Relaxed structures: MnIr3

One point defect at a time was put into MnIr3: Ir vacancy; Mn-on-Ir antisite. The perfect cell has 32 atoms. Its lattice was held, and the atoms relaxed.

A neutral Ir vacancy in MnIr3 (Pm-3m), 32-atom cell, spin-polarized, relaxed in PBEsol:
{"group": "P4/mmm", "cell": {"a": 7.547, "c": 7.547}, "sites": [["Ir", "1b", 0, 0, 0.5], ["Ir", "1c", 0.5, 0.5, 0], ["Ir", "1d", 0.5, 0.5, 0.5], ["Ir", "2e", 0, 0.5, 0.5], ["Ir", "2f", 0, 0.5, 0], ["Ir", "8s", 0, 0.2476, 0.2485], ["Ir", "8t", 0.2504, 0.5, 0.249], ["Mn", "4j", 0.2479, 0.2479, 0], ["Mn", "4k", 0.2506, 0.2506, 0.5]]}

A neutral Ir vacancy in MnIr3 (Pm-3m), 32-atom cell, spin-polarized, relaxed in r2SCAN:
{"group": "P4/mmm", "cell": {"a": 7.628, "c": 7.628}, "sites": [["Ir", "1b", 0, 0, 0.5], ["Ir", "1c", 0.5, 0.5, 0], ["Ir", "1d", 0.5, 0.5, 0.5], ["Ir", "2e", 0, 0.5, 0.5], ["Ir", "2f", 0, 0.5, 0], ["Ir", "8s", 0, 0.2476, 0.2496], ["Ir", "8t", 0.2509, 0.5, 0.2483], ["Mn", "4j", 0.2452, 0.2452, 0], ["Mn", "4k", 0.2504, 0.2504, 0.5]]}

A neutral Mn-on-Ir antisite in MnIr3 (Pm-3m), 32-atom cell, spin-polarized, relaxed in PBEsol (doubtful):
{"group": "P4/mmm", "cell": {"a": 7.547, "c": 7.547}, "sites": [["Ir", "1b", 0, 0, 0.5], ["Ir", "1c", 0.5, 0.5, 0], ["Ir", "1d", 0.5, 0.5, 0.5], ["Ir", "2e", 0, 0.5, 0.5], ["Ir", "2f", 0, 0.5, 0], ["Ir", "8s", 0, 0.2476, 0.2456], ["Ir", "8t", 0.2499, 0.5, 0.2494], ["Mn", "1a", 0, 0, 0], ["Mn", "4j", 0.2497, 0.2497, 0], ["Mn", "4k", 0.2498, 0.2498, 0.5]]}

A neutral Mn-on-Ir antisite in MnIr3 (Pm-3m), 32-atom cell, spin-polarized, relaxed in r2SCAN (doubtful):
{"group": "P4/mmm", "cell": {"a": 7.628, "c": 7.628}, "sites": [["Ir", "1b", 0, 0, 0.5], ["Ir", "1c", 0.5, 0.5, 0], ["Ir", "1d", 0.5, 0.5, 0.5], ["Ir", "2e", 0, 0.5, 0.5], ["Ir", "2f", 0, 0.5, 0], ["Ir", "8s", 0, 0.2494, 0.2481], ["Ir", "8t", 0.2501, 0.5, 0.25], ["Mn", "1a", 0, 0, 0], ["Mn", "4j", 0.2544, 0.2544, 0], ["Mn", "4k", 0.2495, 0.2495, 0.5]]}
